Relaxed structures from a DFT study of Si on Al's site in Al2O3 (R-3c)

They can include metastable forms and reference structures, such as a clean host or a free molecule. Learned potentials proposed many of the starting structures, and made any amorphous part.

A periodic cell (Al31O48Si, charge +1), relaxed in DD-RSH-CAM:
80
Lattice="-4.7595 -8.2436 0 -9.5189 0 0 -4.7595 -2.7479 -8.6638" pbc="T T T"
Al -14.275 -8.245 -8.43
Al -9.529 -8.249 -8.425
Al -11.892 -4.11 -8.426
Al -7.128 -4.134 -8.426
O -13.327 -9.629 -7.589
O -15.948 -8.373 -7.59
O -11.175 -8.364 -7.583
O -8.796 -6.766 -7.581
O -13.55 -6.729 -7.589
O -10.977 -5.486 -7.579
O -6.204 -5.502 -7.585
O -8.778 -4.236 -7.58
O -11.172 -2.625 -7.584
O -8.668 -9.7 -7.525
O -13.577 -4.129 -7.525
O -6.305 -2.661 -7.527
Al -11.893 -6.866 -6.741
Al -7.144 -6.873 -6.741
Al -9.513 -2.754 -6.741
Si -4.759 -2.749 -6.685
Al -16.636 -9.61 -6.261
Al -11.91 -9.607 -6.26
Al -14.28 -5.517 -6.261
Al -9.515 -5.497 -6.256
O -10.212 -9.776 -5.464
O -5.462 -3.966 -5.464
O -12.872 -2.753 -5.466
O -15.002 -9.735 -5.417
O -12.625 -8.132 -5.418
O -7.865 -8.14 -5.421
O -15.202 -6.871 -5.418
O -10.442 -6.876 -5.42
O -12.63 -5.609 -5.421
O -7.858 -5.61 -5.42
O -10.25 -4.007 -5.422
O -8.056 -2.745 -5.422
Al -14.277 -8.245 -4.568
Al -9.505 -8.235 -4.572
Al -11.895 -4.137 -4.573
Al -7.15 -4.116 -4.573
Al -11.896 -6.878 -4.092
Al -7.131 -6.868 -4.093
Al -9.522 -2.747 -4.092
Al -4.758 -2.749 -4.04
O -10.962 -8.258 -3.267
O -11.176 -5.386 -3.25
O -6.404 -5.368 -3.269
O -3.836 -4.127 -3.252
O -11.185 -2.862 -3.269
O -6.41 -2.855 -3.251
O -4.024 -1.262 -3.253
O -6.212 -8.245 -3.248
O -13.547 -6.984 -3.248
O -8.781 -6.986 -3.249
O -8.593 -4.115 -3.25
O -8.792 -1.26 -3.248
Al -9.517 -5.497 -2.418
Al -4.765 -5.503 -2.408
Al -7.14 -1.367 -2.408
Al -2.369 -1.378 -2.406
Al -14.276 -8.245 -1.926
Al -9.503 -8.247 -1.922
Al -11.904 -4.134 -1.922
Al -7.141 -4.111 -1.923
O -12.621 -8.355 -1.082
O -7.844 -8.359 -1.061
O -10.233 -6.762 -1.089
O -5.491 -6.758 -1.083
O -12.831 -5.515 -1.063
O -8.064 -5.486 -1.089
O -10.251 -4.246 -1.088
O -5.488 -4.239 -1.085
O -7.876 -2.62 -1.062
O -3.104 -2.642 -1.086
O -10.438 -1.381 -1.082
O -5.68 -1.372 -1.087
Al -11.875 -6.881 -0.262
Al -7.137 -6.848 -0.26
Al -9.537 -2.762 -0.26
Al -4.758 -2.749 -0.241

A periodic cell (Al31O48Si, charge -1), relaxed in DD-RSH-CAM:
80
Lattice="-4.7595 -8.2436 0 -9.5189 0 0 -4.7595 -2.7479 -8.6638" pbc="T T T"
Al -14.279 -8.242 -8.417
Al -9.518 -8.202 -8.437
Al -11.856 -4.147 -8.438
Al -7.172 -4.138 -8.436
O -13.42 -9.584 -7.57
O -8.461 -9.408 -7.613
O -11.164 -8.363 -7.577
O -15.878 -8.321 -7.572
O -13.545 -6.824 -7.571
O -8.773 -6.728 -7.589
O -10.95 -5.527 -7.59
O -6.207 -5.484 -7.576
O -13.414 -4.469 -7.617
O -8.821 -4.241 -7.588
O -11.178 -2.632 -7.578
O -6.683 -2.619 -7.622
Si -4.736 -2.733 -7.015
Al -11.904 -6.88 -6.738
Al -7.123 -6.869 -6.737
Al -9.52 -2.739 -6.738
Al -9.519 -5.498 -6.262
Al -16.649 -9.602 -6.24
Al -11.909 -9.629 -6.247
Al -14.264 -5.498 -6.244
O -14.998 -9.731 -5.398
O -12.627 -8.132 -5.399
O -7.861 -8.116 -5.399
O -15.2 -6.876 -5.4
O -10.439 -6.869 -5.413
O -12.609 -5.624 -5.397
O -7.869 -5.614 -5.415
O -10.243 -4.014 -5.415
O -8.079 -2.758 -5.397
O -10.318 -9.677 -5.332
O -5.495 -4.114 -5.315
O -12.734 -2.71 -5.331
Al -14.275 -8.244 -4.567
Al -9.524 -8.242 -4.567
Al -11.888 -4.119 -4.566
Al -7.136 -4.135 -4.564
Al -4.761 -2.753 -4.188
Al -11.899 -6.868 -4.091
Al -7.138 -6.874 -4.091
Al -9.514 -2.748 -4.091
O -8.799 -6.979 -3.257
O -11.159 -5.376 -3.255
O -8.593 -4.134 -3.257
O -6.41 -2.876 -3.25
O -4.045 -1.256 -3.255
O -10.991 -8.222 -3.212
O -6.209 -8.246 -3.241
O -13.551 -6.986 -3.239
O -6.424 -5.413 -3.206
O -3.816 -4.113 -3.25
O -11.14 -2.859 -3.211
O -8.791 -1.256 -3.24
Al -9.516 -5.497 -2.405
Al -4.742 -5.486 -2.42
Al -7.137 -1.394 -2.419
Al -2.395 -1.367 -2.417
Al -14.278 -8.245 -1.908
Al -9.534 -8.248 -1.943
Al -11.89 -4.109 -1.939
Al -7.128 -4.138 -1.941
O -12.631 -8.361 -1.053
O -7.893 -8.361 -1.134
O -10.247 -6.753 -1.09
O -5.482 -6.763 -1.053
O -12.812 -5.476 -1.126
O -8.067 -5.503 -1.089
O -10.237 -4.237 -1.088
O -5.476 -4.239 -1.084
O -7.849 -2.659 -1.132
O -3.108 -2.631 -1.083
O -10.438 -1.37 -1.053
O -5.685 -1.383 -1.084
Al -7.182 -6.882 -0.24
Al -11.884 -6.833 -0.242
Al -9.484 -2.778 -0.237
Al -4.755 -2.75 -0.237

A periodic cell (Al31O48Si, net moment 1 μB), relaxed in DD-RSH-CAM:
80
Lattice="-4.7595 -8.2436 0 -9.5189 0 0 -4.7595 -2.7479 -8.6638" pbc="T T T"
Al -9.54 -8.213 -8.464
Al -7.152 -4.16 -8.464
Al -11.856 -4.118 -8.465
Al -14.275 -8.244 -8.406
O -8.64 -9.665 -7.657
O -13.562 -4.171 -7.659
O -6.346 -2.652 -7.658
O -13.322 -9.624 -7.571
O -15.946 -8.381 -7.572
O -11.167 -8.359 -7.579
O -8.795 -6.764 -7.584
O -13.559 -6.729 -7.571
O -10.974 -5.488 -7.585
O -6.211 -5.495 -7.578
O -8.779 -4.239 -7.584
O -11.17 -2.635 -7.579
Si -4.755 -2.748 -7.056
Al -11.901 -6.854 -6.729
Al -7.149 -6.884 -6.728
Al -9.498 -2.755 -6.729
Al -16.634 -9.647 -6.199
Al -11.882 -9.587 -6.2
Al -14.312 -5.501 -6.198
Al -9.516 -5.498 -6.247
O -14.97 -9.735 -5.412
O -12.64 -8.103 -5.413
O -7.879 -8.146 -5.424
O -15.218 -6.901 -5.412
O -10.452 -6.852 -5.408
O -12.628 -5.593 -5.424
O -7.875 -5.631 -5.408
O -10.222 -4.011 -5.408
O -8.042 -2.756 -5.423
O -10.336 -9.642 -5.291
O -5.518 -4.14 -5.282
O -12.694 -2.716 -5.289
Al -14.275 -8.246 -4.569
Al -9.529 -8.231 -4.548
Al -11.877 -4.121 -4.548
Al -7.145 -4.143 -4.546
Al -4.758 -2.751 -4.212
Al -11.9 -6.86 -4.085
Al -7.144 -6.88 -4.084
Al -9.505 -2.751 -4.084
O -6.212 -8.257 -3.253
O -13.557 -6.979 -3.253
O -8.779 -1.256 -3.253
O -10.984 -8.205 -3.204
O -8.79 -6.98 -3.241
O -11.163 -5.385 -3.241
O -6.44 -5.415 -3.201
O -8.596 -4.127 -3.242
O -3.819 -4.121 -3.233
O -11.126 -2.872 -3.203
O -6.413 -2.875 -3.233
O -4.038 -1.252 -3.234
Al -9.516 -5.498 -2.398
Al -4.761 -5.484 -2.434
Al -7.123 -1.379 -2.433
Al -2.387 -1.386 -2.433
Al -9.511 -8.252 -1.931
Al -14.276 -8.246 -1.943
Al -11.904 -4.125 -1.93
Al -7.134 -4.116 -1.93
O -12.618 -8.354 -1.09
O -7.861 -8.359 -1.081
O -10.225 -6.759 -1.069
O -5.492 -6.757 -1.089
O -12.821 -5.501 -1.08
O -8.07 -5.48 -1.068
O -10.254 -4.253 -1.069
O -5.485 -4.234 -1.079
O -7.866 -2.634 -1.08
O -3.107 -2.639 -1.079
O -10.438 -1.383 -1.088
O -5.677 -1.377 -1.079
Al -11.87 -6.868 -0.264
Al -7.153 -6.852 -0.264
Al -9.525 -2.773 -0.263
Al -4.756 -2.75 -0.24
